Relaxed structures: BaNb2O6

Biaxial strain was applied to BaNb2O6 in the (001) plane. Positive strain is tensile. The atoms and the rest of the lattice relaxed, so that the only stress is the imposed one.

BaNb2O6 (Pmma), unstable to distortion according to a learned potential, relaxed in r2SCAN (VASP):
{"group": "Pmma", "cell": {"a": 10.506, "b": 3.923, "c": 6.159}, "sites": [["Ba", "2e", 0.25, 0, 0.1831], ["Nb", "4j", 0.0776, 0.5, 0.7149], ["O", "2b", 0, 0.5, 0], ["O", "2f", 0.25, 0.5, 0.8442], ["O", "4i", 0.0853, 0, 0.7206], ["O", "4j", 0.1075, 0.5, 0.3967]]}

BaNb2O6 (Pmma), unstable to distortion according to a learned potential, relaxed in PBEsol (Quantum ESPRESSO):
{"group": "Pmma", "cell": {"a": 10.471, "b": 3.913, "c": 6.132}, "sites": [["Ba", "2e", 0.25, 0, 0.1808], ["Nb", "4j", 0.0779, 0.5, 0.7144], ["O", "2b", 0, 0.5, 0], ["O", "2f", 0.25, 0.5, 0.8476], ["O", "4i", 0.087, 0, 0.7197], ["O", "4j", 0.1077, 0.5, 0.3949]]}

BaNb2O6 (Pmma), -1.2% biaxial strain in the (001) plane, relaxed in r2SCAN (VASP):
{"group": "Pmma", "cell": {"a": 10.38, "b": 3.876, "c": 6.209}, "sites": [["Ba", "2e", 0.25, 0, 0.1796], ["Nb", "4j", 0.0763, 0.5, 0.7145], ["O", "2b", 0, 0.5, 0], ["O", "2f", 0.25, 0.5, 0.8448], ["O", "4i", 0.0844, 0, 0.7195], ["O", "4j", 0.1091, 0.5, 0.3977]]}

BaNb2O6 (Pmma), -1.2% biaxial strain in the (001) plane, relaxed in PBEsol (Quantum ESPRESSO):
{"group": "Pmma", "cell": {"a": 10.345, "b": 3.866, "c": 6.179}, "sites": [["Ba", "2e", 0.25, 0, 0.178], ["Nb", "4j", 0.0767, 0.5, 0.714], ["O", "2b", 0, 0.5, 0], ["O", "2f", 0.25, 0.5, 0.8489], ["O", "4i", 0.0871, 0, 0.7177], ["O", "4j", 0.1091, 0.5, 0.3957]]}

BaNb2O6 (Pmma), +1.2% biaxial strain in the (001) plane, relaxed in r2SCAN (VASP):
{"group": "Pmma", "cell": {"a": 10.632, "b": 3.97, "c": 6.108}, "sites": [["Ba", "2e", 0.25, 0, 0.1862], ["Nb", "4j", 0.079, 0.5, 0.7153], ["O", "2b", 0, 0.5, 0], ["O", "2f", 0.25, 0.5, 0.844], ["O", "4i", 0.0866, 0, 0.7216], ["O", "4j", 0.106, 0.5, 0.3957]]}

BaNb2O6 (Pmma), +1.2% biaxial strain in the (001) plane, relaxed in PBEsol (Quantum ESPRESSO):
{"group": "Pmma", "cell": {"a": 10.597, "b": 3.96, "c": 6.081}, "sites": [["Ba", "2e", 0.25, 0, 0.1837], ["Nb", "4j", 0.0792, 0.5, 0.7148], ["O", "2b", 0, 0.5, 0], ["O", "2f", 0.25, 0.5, 0.8472], ["O", "4i", 0.0879, 0, 0.721], ["O", "4j", 0.1061, 0.5, 0.3939]]}

BaNb2O6 (Pmma), +2.4% biaxial strain in the (001) plane, relaxed in r2SCAN (VASP):
{"group": "Pmma", "cell": {"a": 10.759, "b": 4.017, "c": 6.056}, "sites": [["Ba", "2e", 0.25, 0, 0.1887], ["Nb", "4j", 0.0804, 0.5, 0.7158], ["O", "2b", 0, 0.5, 0], ["O", "2f", 0.25, 0.5, 0.844], ["O", "4i", 0.0883, 0, 0.7228], ["O", "4j", 0.1045, 0.5, 0.3949]]}

BaNb2O6 (Pmma), +2.4% biaxial strain in the (001) plane, relaxed in PBEsol (Quantum ESPRESSO):
{"group": "Pmma", "cell": {"a": 10.722, "b": 4.007, "c": 6.029}, "sites": [["Ba", "2e", 0.25, 0, 0.1862], ["Nb", "4j", 0.0806, 0.5, 0.7153], ["O", "2b", 0, 0.5, 0], ["O", "2f", 0.25, 0.5, 0.8471], ["O", "4i", 0.0894, 0, 0.7222], ["O", "4j", 0.1045, 0.5, 0.393]]}

BaNb2O6 (Pmma), +2.4% biaxial strain in the (001) plane, other dimensions held, relaxed in r2SCAN (VASP):
{"group": "Pmma", "cell": {"a": 10.759, "b": 4.017, "c": 6.159}, "sites": [["Ba", "2e", 0.25, 0, 0.19], ["Nb", "4j", 0.0784, 0.5, 0.7159], ["O", "2b", 0, 0.5, 0], ["O", "2f", 0.25, 0.5, 0.8361], ["O", "4i", 0.0844, 0, 0.7233], ["O", "4j", 0.1049, 0.5, 0.3981]]}

BaNb2O6 (Pmma), +2.4% biaxial strain in the (001) plane, other dimensions held, relaxed in PBEsol (Quantum ESPRESSO):
{"group": "Pmma", "cell": {"a": 10.722, "b": 4.007, "c": 6.132}, "sites": [["Ba", "2e", 0.25, 0, 0.1863], ["Nb", "4j", 0.0786, 0.5, 0.7153], ["O", "2b", 0, 0.5, 0], ["O", "2f", 0.25, 0.5, 0.839], ["O", "4i", 0.0854, 0, 0.723], ["O", "4j", 0.105, 0.5, 0.3963]]}
